Relaxed structures: GeO2

In GeO2, every Ge atom was replaced by Ti or Sn. Each began in the structure of GeO2, and the atoms and the lattice relaxed within its symmetry.

GeO2 (Fd-3m), unstable to distortion according to a learned potential, relaxed in PBE (ABINIT):
{"group": "Fd-3m", "origin": 2, "cell": {"a": 7.967}, "sites": [["Ge", "8a", 0.125, 0.125, 0.125], ["O", "16c", 0, 0, 0]]}

TiO2 (Fd-3m), held on the lattice of GeO2, relaxed in PBE (ABINIT):
{"group": "Fd-3m", "origin": 2, "cell": {"a": 7.967}, "sites": [["O", "16c", 0, 0, 0], ["Ti", "8a", 0.125, 0.125, 0.125]]}
